Relaxed structures: TaWN2

Biaxial strain was applied to TaWN2 in the (001) plane. Positive strain is tensile. Indices refer to the conventional cell of the ordered crystal (Pmm2). On the hexagonal axes of the simpler crystal in which Ta and W aren't told apart, (001) is of the type {10-10}. The atoms and the rest of the lattice relaxed, so that the only stress is the imposed one.

TaWN2 (Pmm2), -1.5% biaxial strain in the (001) plane, relaxed in r2SCAN:
{"group": "Pmm2", "cell": {"a": 2.838, "b": 8.569, "c": 5.06}, "sites": [["N", "1a", 0, 0, 0.1708], ["N", "1b", 0, 0.5, 0.6635], ["N", "2g", 0, 0.1644, 0.6695], ["N", "2g", 0, 0.3314, 0.1648], ["Ta", "1d", 0.5, 0.5, 0.9979], ["Ta", "2h", 0.5, 0.3299, 0.4981], ["W", "1c", 0.5, 0, 0.5027], ["W", "2h", 0.5, 0.1636, 0.0001]]}

TaWN2 (Pmm2), -1.5% biaxial strain in the (001) plane, relaxed in PBE:
{"group": "Pmm2", "cell": {"a": 2.851, "b": 8.61, "c": 5.084}, "sites": [["N", "1a", 0, 0, 0.1703], ["N", "1b", 0, 0.5, 0.6636], ["N", "2g", 0, 0.1642, 0.6697], ["N", "2g", 0, 0.3314, 0.1649], ["Ta", "1d", 0.5, 0.5, 0.9979], ["Ta", "2h", 0.5, 0.3299, 0.4982], ["W", "1c", 0.5, 0, 0.5019], ["W", "2h", 0.5, 0.1636, 0.0003]]}

TaWN2 (Pmm2), -0.75% biaxial strain in the (001) plane, relaxed in r2SCAN:
{"group": "Pmm2", "cell": {"a": 2.859, "b": 8.634, "c": 5.034}, "sites": [["N", "1a", 0, 0, 0.1701], ["N", "1b", 0, 0.5, 0.6634], ["N", "2g", 0, 0.1641, 0.6693], ["N", "2g", 0, 0.3314, 0.1647], ["Ta", "1d", 0.5, 0.5, 0.9985], ["Ta", "2h", 0.5, 0.3297, 0.4984], ["W", "1c", 0.5, 0, 0.5023], ["W", "2h", 0.5, 0.1633, 0.0004]]}

TaWN2 (Pmm2), -0.75% biaxial strain in the (001) plane, relaxed in PBE:
{"group": "Pmm2", "cell": {"a": 2.873, "b": 8.676, "c": 5.059}, "sites": [["N", "1a", 0, 0, 0.1697], ["N", "1b", 0, 0.5, 0.6634], ["N", "2g", 0, 0.164, 0.6694], ["N", "2g", 0, 0.3314, 0.1648], ["Ta", "1d", 0.5, 0.5, 0.9985], ["Ta", "2h", 0.5, 0.3298, 0.4986], ["W", "1c", 0.5, 0, 0.5017], ["W", "2h", 0.5, 0.1633, 0.0005]]}

TaWN2 (Pmm2), +0.75% biaxial strain in the (001) plane, relaxed in r2SCAN:
{"group": "Pmm2", "cell": {"a": 2.902, "b": 8.765, "c": 4.99}, "sites": [["N", "1a", 0, 0, 0.1691], ["N", "1b", 0, 0.5, 0.6633], ["N", "2g", 0, 0.1637, 0.6689], ["N", "2g", 0, 0.3312, 0.1647], ["Ta", "1d", 0.5, 0.5, 0.9994], ["Ta", "2h", 0.5, 0.3295, 0.4989], ["W", "1c", 0.5, 0, 0.5017], ["W", "2h", 0.5, 0.1627, 0.0007]]}

TaWN2 (Pmm2), +0.75% biaxial strain in the (001) plane, relaxed in PBE:
{"group": "Pmm2", "cell": {"a": 2.916, "b": 8.807, "c": 5.016}, "sites": [["N", "1a", 0, 0, 0.1689], ["N", "1b", 0, 0.5, 0.6633], ["N", "2g", 0, 0.1637, 0.6689], ["N", "2g", 0, 0.3313, 0.1648], ["Ta", "1d", 0.5, 0.5, 0.9993], ["Ta", "2h", 0.5, 0.3295, 0.499], ["W", "1c", 0.5, 0, 0.5015], ["W", "2h", 0.5, 0.1627, 0.0007]]}

TaWN2 (Pmm2), +1.5% biaxial strain in the (001) plane, relaxed in r2SCAN:
{"group": "Pmm2", "cell": {"a": 2.924, "b": 8.83, "c": 4.97}, "sites": [["N", "1a", 0, 0, 0.1687], ["N", "1b", 0, 0.5, 0.6635], ["N", "2g", 0, 0.1635, 0.6688], ["N", "2g", 0, 0.3312, 0.1648], ["Ta", "1d", 0.5, 0.5, 0.9997], ["Ta", "2h", 0.5, 0.3293, 0.499], ["W", "1c", 0.5, 0, 0.5014], ["W", "2h", 0.5, 0.1624, 0.0008]]}

TaWN2 (Pmm2), +1.5% biaxial strain in the (001) plane, relaxed in PBE:
{"group": "Pmm2", "cell": {"a": 2.938, "b": 8.873, "c": 4.995}, "sites": [["N", "1a", 0, 0, 0.1685], ["N", "1b", 0, 0.5, 0.6635], ["N", "2g", 0, 0.1635, 0.6688], ["N", "2g", 0, 0.3313, 0.1649], ["Ta", "1d", 0.5, 0.5, 0.9996], ["Ta", "2h", 0.5, 0.3293, 0.4992], ["W", "1c", 0.5, 0, 0.5012], ["W", "2h", 0.5, 0.1624, 0.0008]]}

TaWN2 (Pmm2), +1.5% biaxial strain in the (001) plane, other dimensions held, relaxed in r2SCAN:
{"group": "Pmm2", "cell": {"a": 2.924, "b": 8.83, "c": 5.01}, "sites": [["N", "1a", 0, 0, 0.1689], ["N", "1b", 0, 0.5, 0.6636], ["N", "2g", 0, 0.1636, 0.6688], ["N", "2g", 0, 0.3313, 0.165], ["Ta", "1d", 0.5, 0.5, 0.9995], ["Ta", "2h", 0.5, 0.3293, 0.4988], ["W", "1c", 0.5, 0, 0.5015], ["W", "2h", 0.5, 0.1625, 0.0007]]}

TaWN2 (Pmm2), +1.5% biaxial strain in the (001) plane, other dimensions held, relaxed in PBE:
{"group": "Pmm2", "cell": {"a": 2.938, "b": 8.873, "c": 5.036}, "sites": [["N", "1a", 0, 0, 0.1686], ["N", "1b", 0, 0.5, 0.6636], ["N", "2g", 0, 0.1636, 0.6688], ["N", "2g", 0, 0.3313, 0.1651], ["Ta", "1d", 0.5, 0.5, 0.9994], ["Ta", "2h", 0.5, 0.3293, 0.499], ["W", "1c", 0.5, 0, 0.5013], ["W", "2h", 0.5, 0.1625, 0.0006]]}
